Relaxed structures: CsNa2VO4

In CsNa2VO4, every V atom was replaced by P, As or Nb. Each began in the structure of CsNa2VO4, and the atoms and the lattice relaxed within its symmetry.

CsNa2VO4 (I-42m), relaxed in PBEsol (VASP):
{"group": "I-42m", "cell": {"a": 5.869, "c": 7.688}, "sites": [["Cs", "2a", 0, 0, 0], ["Na", "4d", 0, 0.5, 0.25], ["O", "8i", 0.1685, 0.1685, 0.369], ["V", "2b", 0, 0, 0.5]]}

CsNa2VO4 (I-42m), relaxed in optB88-vdW (SIESTA):
{"group": "I-42m", "cell": {"a": 5.915, "c": 7.749}, "sites": [["Cs", "2a", 0, 0, 0], ["Na", "4d", 0, 0.5, 0.25], ["O", "8i", 0.1687, 0.1687, 0.3687], ["V", "2b", 0, 0, 0.5]]}

CsNa2PO4 (I-42m), relaxed in r2SCAN (GPAW):
{"group": "I-42m", "cell": {"a": 5.754, "c": 7.608}, "sites": [["Cs", "2a", 0, 0, 0], ["Na", "4d", 0, 0.5, 0.25], ["O", "8i", 0.1562, 0.1562, 0.381], ["P", "2b", 0, 0, 0.5]]}

CsNa2PO4 (I-42m), relaxed in HSE06 (VASP):
{"group": "I-42m", "cell": {"a": 5.742, "c": 7.664}, "sites": [["Cs", "2a", 0, 0, 0], ["Na", "4d", 0, 0.5, 0.25], ["O", "8i", 0.1552, 0.1552, 0.3829], ["P", "2b", 0, 0, 0.5]]}

CsNa2PO4 (I-42m), relaxed in optB88-vdW (SIESTA):
{"group": "I-42m", "cell": {"a": 5.772, "c": 7.533}, "sites": [["Cs", "2a", 0, 0, 0], ["Na", "4d", 0, 0.5, 0.25], ["O", "8i", 0.1586, 0.1586, 0.3786], ["P", "2b", 0, 0, 0.5]]}

CsNa2AsO4 (I-42m), relaxed in PBEsol (VASP):
{"group": "I-42m", "cell": {"a": 5.884, "c": 7.742}, "sites": [["As", "2b", 0, 0, 0.5], ["Cs", "2a", 0, 0, 0], ["Na", "4d", 0, 0.5, 0.25], ["O", "8i", 0.1688, 0.1688, 0.3712]]}

CsNa2AsO4 (I-42m), relaxed in r2SCAN (GPAW):
{"group": "I-42m", "cell": {"a": 5.897, "c": 7.777}, "sites": [["As", "2b", 0, 0, 0.5], ["Cs", "2a", 0, 0, 0], ["Na", "4d", 0, 0.5, 0.25], ["O", "8i", 0.1672, 0.1672, 0.3719]]}

CsNa2AsO4 (I-42m), relaxed in optB88-vdW (SIESTA):
{"group": "I-42m", "cell": {"a": 5.939, "c": 7.751}, "sites": [["As", "2b", 0, 0, 0.5], ["Cs", "2a", 0, 0, 0], ["Na", "4d", 0, 0.5, 0.25], ["O", "8i", 0.1705, 0.1705, 0.3692]]}

CsNa2NbO4 (I-42m), relaxed in HSE06 (VASP):
{"group": "I-42m", "cell": {"a": 6.014, "c": 8.04}, "sites": [["Cs", "2a", 0, 0, 0], ["Na", "4d", 0, 0.5, 0.25], ["Nb", "2b", 0, 0, 0.5], ["O", "8i", 0.1759, 0.1759, 0.3654]]}

CsNa2NbO4 (I-42m), relaxed in optB88-vdW (SIESTA):
{"group": "I-42m", "cell": {"a": 6.043, "c": 7.942}, "sites": [["Cs", "2a", 0, 0, 0], ["Na", "4d", 0, 0.5, 0.25], ["Nb", "2b", 0, 0, 0.5], ["O", "8i", 0.178, 0.178, 0.3614]]}

CsNa2PO4 (I-42m), held on the lattice of CsNa2VO4, relaxed in PBEsol (VASP):
{"group": "I-42m", "cell": {"a": 5.869, "c": 7.688}, "sites": [["Cs", "2a", 0, 0, 0], ["Na", "4d", 0, 0.5, 0.25], ["O", "8i", 0.1543, 0.1543, 0.3823], ["P", "2b", 0, 0, 0.5]]}

CsNa2PO4 (I-42m), held on the lattice of CsNa2VO4, relaxed in r2SCAN (GPAW):
{"group": "I-42m", "cell": {"a": 5.891, "c": 7.743}, "sites": [["Cs", "2a", 0, 0, 0], ["Na", "4d", 0, 0.5, 0.25], ["O", "8i", 0.1534, 0.1534, 0.383], ["P", "2b", 0, 0, 0.5]]}

CsNa2PO4 (I-42m), held on the lattice of CsNa2VO4, relaxed in HSE06 (VASP):
{"group": "I-42m", "cell": {"a": 5.888, "c": 7.824}, "sites": [["Cs", "2a", 0, 0, 0], ["Na", "4d", 0, 0.5, 0.25], ["O", "8i", 0.1521, 0.1521, 0.3851], ["P", "2b", 0, 0, 0.5]]}

CsNa2PO4 (I-42m), held on the lattice of CsNa2VO4, relaxed in optB88-vdW (SIESTA):
{"group": "I-42m", "cell": {"a": 5.916, "c": 7.749}, "sites": [["Cs", "2a", 0, 0, 0], ["Na", "4d", 0, 0.5, 0.25], ["O", "8i", 0.1556, 0.1556, 0.3813], ["P", "2b", 0, 0, 0.5]]}
